Relaxed structures: ZrVCu2Ga4

In ZrVCu2Ga4, a fraction x of the Cu atoms was replaced by Ag. Every composition used one cell of 16 atoms with 4 of these sites, and the atoms and the lattice relaxed.

Zr2V2Cu3AgGa8 (Fmm2), relaxed in PBEsol:
{"group": "Fmm2", "cell": {"a": 7.595, "b": 7.614, "c": 16.859}, "sites": [["Ag", "4a", 0, 0, 0.8908], ["Cu", "4a", 0, 0, 0.39], ["Cu", "8b", 0.25, 0.25, 0.3905], ["Ga", "4a", 0, 0, 0.1246], ["Ga", "4a", 0, 0, 0.6264], ["Ga", "8b", 0.25, 0.25, 0.1253], ["Ga", "8c", 0, 0.2446, 0.2873], ["Ga", "8d", 0.2446, 0, 0.4946], ["V", "8c", 0, 0.2456, 0.5039], ["Zr", "8d", 0.2494, 0, 0.7594]]}

Zr2V2Cu3AgGa8 (Fmm2), relaxed in HSE06 (doubtful: the cells may be in different spin or electronic states, so their differences needn't come from the stated change):
{"group": "Fmm2", "cell": {"a": 7.656, "b": 7.66, "c": 17.09}, "sites": [["Ag", "4a", 0, 0, 0.8913], ["Cu", "4a", 0, 0, 0.3911], ["Cu", "8b", 0.25, 0.25, 0.3915], ["Ga", "4a", 0, 0, 0.1234], ["Ga", "4a", 0, 0, 0.6251], ["Ga", "8b", 0.25, 0.25, 0.1237], ["Ga", "8c", 0, 0.2445, 0.2863], ["Ga", "8d", 0.2436, 0, 0.4951], ["V", "8c", 0, 0.2476, 0.5058], ["Zr", "8d", 0.2489, 0, 0.7592]]}

ZrVCuAgGa4 (Pmm2), relaxed in r2SCAN (doubtful: the cells may be in different spin or electronic states, so their differences needn't come from the stated change):
{"group": "Pmm2", "cell": {"a": 3.814, "b": 3.837, "c": 8.684}, "sites": [["Ag", "1c", 0.5, 0, 0.7194], ["Cu", "1b", 0, 0.5, 0.7176], ["Ga", "1a", 0, 0, 0.5043], ["Ga", "1b", 0, 0.5, 0.2508], ["Ga", "1c", 0.5, 0, 0.2504], ["Ga", "1d", 0.5, 0.5, 0.9319], ["V", "1d", 0.5, 0.5, 0.4844], ["Zr", "1a", 0, 0, 0.9874]]}

ZrVCuAgGa4 (Pmm2), relaxed in PBEsol:
{"group": "Pmm2", "cell": {"a": 3.802, "b": 3.816, "c": 8.579}, "sites": [["Ag", "1a", 0, 0, 0.7203], ["Cu", "1d", 0.5, 0.5, 0.7193], ["Ga", "1a", 0, 0, 0.2476], ["Ga", "1b", 0, 0.5, 0.9359], ["Ga", "1c", 0.5, 0, 0.5043], ["Ga", "1d", 0.5, 0.5, 0.2481], ["V", "1b", 0, 0.5, 0.4854], ["Zr", "1c", 0.5, 0, 0.9853]]}

ZrVCuAgGa4 (Pmm2), relaxed in HSE06 (doubtful: the cells may be in different spin or electronic states, so their differences needn't come from the stated change):
{"group": "Pmm2", "cell": {"a": 3.834, "b": 3.838, "c": 8.704}, "sites": [["Ag", "1b", 0, 0.5, 0.2811], ["Cu", "1c", 0.5, 0, 0.2834], ["Ga", "1a", 0, 0, 0.4968], ["Ga", "1b", 0, 0.5, 0.7501], ["Ga", "1c", 0.5, 0, 0.7483], ["Ga", "1d", 0.5, 0.5, 0.0608], ["V", "1d", 0.5, 0.5, 0.5188], ["Zr", "1a", 0, 0, 0.0145]]}

Zr2V2CuAg3Ga8 (Fmm2), spin-polarized, relaxed in PBEsol:
{"group": "Fmm2", "cell": {"a": 7.655, "b": 7.66, "c": 17.392}, "sites": [["Ag", "4a", 0, 0, 0.1097], ["Ag", "8b", 0.25, 0.25, 0.1104], ["Cu", "4a", 0, 0, 0.6104], ["Ga", "4a", 0, 0, 0.3726], ["Ga", "4a", 0, 0, 0.8742], ["Ga", "8b", 0.25, 0.25, 0.3733], ["Ga", "8c", 0, 0.2454, 0.4999], ["Ga", "8d", 0.2465, 0, 0.7219], ["V", "8d", 0.2469, 0, 0.4898], ["Zr", "8c", 0, 0.2498, 0.2443]]}

Zr2V2CuAg3Ga8 (Fmm2), spin-polarized, relaxed in HSE06 (doubtful):
{"group": "Fmm2", "cell": {"a": 7.739, "b": 7.773, "c": 17.98}, "sites": [["Ag", "4a", 0, 0, 0.1113], ["Ag", "8b", 0.25, 0.25, 0.1115], ["Cu", "4a", 0, 0, 0.6138], ["Ga", "4a", 0, 0, 0.3707], ["Ga", "4a", 0, 0, 0.8719], ["Ga", "8b", 0.25, 0.25, 0.3713], ["Ga", "8c", 0, 0.2463, 0.4983], ["Ga", "8d", 0.247, 0, 0.7226], ["V", "8d", 0.2484, 0, 0.4866], ["Zr", "8c", 0, 0.2497, 0.249]]}

ZrVAg2Ga4 (P4mm), spin-polarized, relaxed in r2SCAN (doubtful: the cells may be in different spin or electronic states, so their differences needn't come from the stated change):
{"group": "P4mm", "cell": {"a": 3.869, "c": 9.05}, "sites": [["Ag", "2c", 0, 0.5, 0.7218], ["Ga", "1a", 0, 0, 0.9491], ["Ga", "1b", 0.5, 0.5, 0.492], ["Ga", "2c", 0, 0.5, 0.2453], ["V", "1a", 0, 0, 0.4715], ["Zr", "1b", 0.5, 0.5, 0.9992]]}

ZrVAg2Ga4 (P4mm), spin-polarized, relaxed in PBEsol:
{"group": "P4mm", "cell": {"a": 3.844, "c": 8.827}, "sites": [["Ag", "2c", 0, 0.5, 0.7209], ["Ga", "1a", 0, 0, 0.4946], ["Ga", "1b", 0.5, 0.5, 0.9513], ["Ga", "2c", 0, 0.5, 0.2457], ["V", "1b", 0.5, 0.5, 0.4745], ["Zr", "1a", 0, 0, 0.9924]]}

ZrVAg2Ga4 (P4mm), spin-polarized, relaxed in HSE06 (doubtful):
{"group": "P4mm", "cell": {"a": 3.903, "c": 9.067}, "sites": [["Ag", "2c", 0, 0.5, 0.7239], ["Ga", "1a", 0, 0, 0.9525], ["Ga", "1b", 0.5, 0.5, 0.4898], ["Ga", "2c", 0, 0.5, 0.2422], ["V", "1a", 0, 0, 0.4703], ["Zr", "1b", 0.5, 0.5, 0.0013]]}
